Relaxed structures: PbGe

In PbGe, every Pb atom was replaced by Si, Pd or Pt. Each began in the structure of PbGe, and the atoms and the lattice relaxed within its symmetry.

PtGe (P63mc), relaxed in PBEsol:
{"group": "P6_3mc", "cell": {"a": 2.997, "c": 8.579}, "sites": [["Ge", "2b", "1/3", "2/3", 0.3312], ["Pt", "2b", "1/3", "2/3", 0.0448]]}

PdGe (P63mc), held on the lattice of PbGe, relaxed in PBEsol:
{"group": "P6_3mc", "cell": {"a": 4.454, "c": 7.332}, "sites": [["Ge", "2b", "1/3", "2/3", 0.3768], ["Pd", "2b", "1/3", "2/3", 0.9992]]}
